Relaxed structures: GeSc2SeTe3

Biaxial strain was applied to a sheet of GeSc2SeTe3 in its plane. Positive strain is tensile. Only the atoms relaxed in the strained cells.

A sheet of GeSc2SeTe3, relaxed in rev-vdW-DF2 (VASP):
7
Lattice="-4.0173 0 0 2.0086 -3.4791 0 0 0 23.6117" pbc="T T F"
Te 0 0 6.019
Ge -2.009 -1.16 7.548
Se 0 -2.319 10.297
Sc 0 0 11.567
Te -2.009 -1.16 13.511
Sc 0 -2.319 15.441
Te 0 0 17.038

A sheet of GeSc2SeTe3, -0.5% biaxial strain in its plane, relaxed in rev-vdW-DF2 (VASP):
7
Lattice="-3.9969 0 0 1.9985 -3.4614 0 0 0 23.6117" pbc="T T F"
Te 0 0 5.996
Ge -1.998 -1.154 7.533
Se 0 -2.308 10.287
Sc 0 0 11.569
Te -1.998 -1.154 13.519
Sc 0 -2.308 15.454
Te 0 0 17.062

A sheet of GeSc2SeTe3, +0.5% biaxial strain in its plane, relaxed in rev-vdW-DF2 (VASP):
7
Lattice="-4.0371 0 0 2.0185 -3.4962 0 0 0 23.6117" pbc="T T F"
Te 0 0 6.04
Ge -2.019 -1.165 7.562
Se 0 -2.331 10.307
Sc 0 0 11.564
Te -2.019 -1.165 13.504
Sc 0 -2.331 15.429
Te 0 0 17.015

A sheet of GeSc2SeTe3, +1% biaxial strain in its plane, relaxed in rev-vdW-DF2 (VASP):
7
Lattice="-4.0572 0 0 2.0286 -3.5136 0 0 0 23.6117" pbc="T T F"
Te 0 0 6.091
Ge -2.029 -1.171 7.604
Se 0 -2.342 10.307
Sc 0 0 11.553
Te -2.029 -1.171 13.485
Sc 0 -2.342 15.403
Te 0 0 16.978
